Relaxed structures: PdTe2

One point defect at a time was put into PdTe2: Pd vacancy; Te vacancy; B interstitial. The perfect cell has 27 atoms. Its lattice was held, and the atoms relaxed.

A neutral Pd vacancy in PdTe2 (P-3m1), 27-atom cell, relaxed in PBEsol:
{"group": "R-3m", "cell": {"a": 12.106, "c": 15.261}, "sites": [["Pd", "6c", 0, 0, 0.3355], ["Pd", "18f", 0, 0.3332, 0], ["Te", "18h", 0.0977, 0.5488, 0.5713], ["Te", "18h", 0.1109, 0.2217, 0.5747], ["Te", "18h", 0.111, 0.2221, 0.2466]]}

A neutral Te vacancy in PdTe2 (P-3m1), 27-atom cell, relaxed in PBEsol:
{"group": "R3m", "cell": {"a": 12.106, "c": 15.261}, "sites": [["Pd", "9b", 0.218, 0.4361, 0.4503], ["Pd", "9b", 0.2215, 0.1108, 0.4411], ["Pd", "9b", 0.2218, 0.4436, 0.7767], ["Te", "3a", 0, 0, 0.0202], ["Te", "3a", 0, 0, 0.3515], ["Te", "9b", 0.1029, 0.2058, 0.5379], ["Te", "9b", 0.1084, 0.2168, 0.8625], ["Te", "9b", 0.1091, 0.5545, 0.8645], ["Te", "18c", 0.0064, 0.3376, 0.3567]]}

A neutral B interstitial in PdTe2 (P-3m1), 27-atom cell, relaxed in PBEsol:
{"group": "R3m", "cell": {"a": 12.106, "c": 15.261}, "sites": [["B", "3a", 0, 0, 0.6376], ["Pd", "3a", 0, 0, 0.3256], ["Pd", "3a", 0, 0, 0.774], ["Pd", "3a", 0, 0, 0.9941], ["Pd", "18c", 0.0037, 0.3344, 0.3294], ["Te", "9b", 0.1024, 0.2048, 0.5804], ["Te", "9b", 0.1067, 0.5533, 0.5747], ["Te", "9b", 0.1107, 0.2214, 0.2357], ["Te", "9b", 0.2086, 0.4173, 0.4281], ["Te", "9b", 0.22, 0.11, 0.4162], ["Te", "9b", 0.2218, 0.1109, 0.0846]]}
